Crystal record: Mg2Sc2Pd (I4/mmm)

Mg2Sc2Pd was built from Mg2Sc2Ir (I4/mmm) by replacing Ir by Pd.

How was it computed?
r2SCAN: meta-GGA DFT, gave the structure
HSE06: hybrid DFT, relaxed for itself

Computing times, on virtual CPUs of a shared Intel Xeon server
Method | k-points | One run
r2SCAN | 11×11×11 | 92 s on 1 CPU
r2SCAN+SOC | 11×11×11 | 2 min on 2 CPUs
HSE06 | 9×9×9 | 53 s on 8 CPUs
HSE12 | 9×9×9 | 90 s on 8 CPUs
One run is the wall time to compute the 5-atom cell from scratch, at fixed geometry with those k-points, plus any analysis of its bands, orbitals and charges, which differs between methods.

The plasma energy is the unscreened one, from the bands' slopes on the Fermi surface, which was sampled on a fine grid of its own, and not on the k-mesh. It is not the plasmon's energy, which is shifted by transitions between bands. Among metals that have been measured, Drude fits to optical data mostly come within 10% of such values for simple and noble metals. They are up to about 40% lower for transition metals and their compounds, and lower still for strongly correlated ones. The mean over directions is a root mean square, and can be far from the value in any one direction: here the values in the basal plane and along c differ by a factor of up to 1.9. The product ρλ of resistivity and mean free path follows from the Fermi surface alone, which was sampled on a fine grid of its own, and not on the k-mesh. It assumes one mean free path λ for all electrons, and gives neither ρ nor λ by itself. The smaller it is, the less resistivity a thin film's or wire's surfaces add. As a guide to real films it is rough: among metals that have been measured, fits to resistivity against thickness match it for some, and are larger for most, at times tenfold. The mean over directions is a harmonic one, and can be far from the value in any one direction: here the values in the basal plane and along c differ by a factor of up to 2.5. HSE06 tends to make a metal's bands too wide and its moments too large, so a GGA is often nearer to measurement.

What does the calculation predict?
Formation energy (eV/atom): r2SCAN gives −0.402, HSE06 gives −0.461
Volume per atom (Å³): r2SCAN gives 21.16, HSE06 gives 21.18
Drude plasma energy (mean over directions), in eV: r2SCAN gives 4.23
Resistivity times mean free path, ρλ (mean over directions), in 10⁻¹⁶ Ω m²: r2SCAN gives 17.0

It has no band gap in r2SCAN, and the states at the Fermi level are mainly Sc d. It has none in HSE06 or HSE12 either.

What is known of its stability?
At 0 K, PBEsol in a DFT program finds an imaginary vibration in a supercell of 320 atoms, which may only come from too few k-points, though HSE06 finds no imaginary vibration at the zone centre.

Where are the atoms?
The crystal is tetragonal (I4/mmm). Its primitive cell in extended XYZ format, in Å:
5
Lattice="0 -3.2987 0 -3.2987 0 0 1.6494 -1.6494 -9.7244" pbc="T T T"
Mg -1.649 -1.649 -5.877
Mg 0 -3.299 -3.847
Sc -1.649 -1.649 -1.608
Sc 0 -3.299 -8.117
Pd 0 0 0